Crystal record: In2Ga3AlP6 (Cm)

The starting structure is that of InP (F-43m), with 1/2 of the In replaced by Ga and 1/6 of the In replaced by Al in one ordered arrangement.

How was it computed?
We optimised the atoms and lattice with plane-wave PBE in VASP, keeping the symmetry. For comparison we relaxed it with the machine-learned potential MACE-MPA-0.

Computing times, on virtual CPUs of a shared server
Method | k-points | One run
PBE (VASP) | 6×6×6 | not given
SCAN (GPAW) | 6×6×6 | 22 min on 8 CPUs
r2SCANh (VASP) | 3×3×3 | not given
MACE-MPA-0 | n/a | under 1 s on 1 CPU
One run is the wall time to compute the 12-atom cell from scratch, at fixed geometry with those k-points, plus any analysis of its bands, orbitals and charges, which differs between methods.

The formation energy's elemental references include orthorhombic P.

What does the calculation predict?
Formation energy (eV/atom): PBE gives −0.369, MACE-MPA-0 gives −0.373
Bulk modulus (GPa): MACE-MPA-0 gives 78

What is known of its stability?
At 0 K, MACE-MPA-0 finds no imaginary vibration in a supercell of 48 atoms.

Where are the atoms?
data_In2Ga3AlP6
_symmetry_space_group_name_H-M 'Cm'
_symmetry_Int_Tables_number 8
_cell_length_a 13.281
_cell_length_b 3.998
_cell_length_c 11.315
_cell_angle_alpha 90
_cell_angle_beta 115.3
_cell_angle_gamma 90
loop_
_atom_site_label
_atom_site_fract_x
_atom_site_fract_y
_atom_site_fract_z
Al1 0.9988 0 0.5001
P1 0.4921 0 0.6115
P2 0.1619 0 0.9601
P3 0.5075 0 0.1245
P4 0.8323 0 0.3073
P5 0.1628 0 0.4597
P6 0.8423 0 0.7876
Ga1 0.0013 0 0.9999
Ga2 0.6652 0 0.338
Ga3 0.3341 0 0.662
In1 0.666 0 0.8267
In2 0.3358 0 0.1728

Al has 4 P at 2.35 to 2.41 Å; In has 4 P at 2.52 to 2.56 Å; Ga has 4 P at 2.36 to 2.44 Å.